Crystal record: MnMoGe2 (P21)

The starting structure is that of MnGe (P2_13), with half of the Mn replaced by Mo in one ordered arrangement.

Method
The geometry is from PBE (VASP, 500 eV cutoff) under symmetry constraints. Single-point runs followed with LDA (GPAW). Values from the machine-learned potential MACE-MPA-0 follow a separate relaxation.

Computing times, on virtual CPUs of a shared server
Method | k-points | One run
PBE (VASP) | 7×7×7 | not given
LDA (GPAW) | 7×7×7 | 2 min on 8 CPUs
MACE-MPA-0 | n/a | under 1 s on 1 CPU
One run is the wall time to compute the 8-atom cell from scratch, at fixed geometry with those k-points, plus any analysis of its bands, orbitals and charges, which differs between methods.

The density of states is a broadened average over interpolated bands, and can be 20% or more from the value at the Fermi level itself. The formation energy's elemental references include antiferromagnetic fcc Mn. Bulk MnMoGe2 was computed with parallel spins. At its relaxed geometry under PBE, one antiparallel start ends about 75 meV per magnetic atom higher, and no other order was tried.

Structure
The crystal is monoclinic (P21). Its primitive cell in extended XYZ format, in Å:
8
Lattice="0 -0.0652 4.9451 -4.8819 0 0 0 -4.9337 0" pbc="T T T"
Mn -3.111 -0.721 1.928
Mn -0.671 -4.278 3.017
Ge -3.199 -3.322 2.906
Ge -0.758 -1.677 2.039
Ge -1.677 -4.239 0.477
Ge -4.118 -0.76 4.468
Mo -1.777 -1.898 4.398
Mo -4.218 -3.101 0.547

Stability
At 0 K, MACE-MPA-0 finds no imaginary vibration in a supercell of 64 atoms.

Properties
Property | PBE | MACE-MPA-0 | LDA
Formation energy (eV/atom) | −0.101 | −0.164 | n/a
Spin moment per atom (μB) | 0.63 | n/a | 0.56
Volume per atom (Å³) | 14.89 | 14.87 | n/a
Bulk modulus (GPa) | n/a | 114 | n/a
Density of states at E_F (states/eV per atom) | 0.58 | n/a | 0.71

It has no band gap in PBE, and the states at the Fermi level are mainly Mn d and Mo d.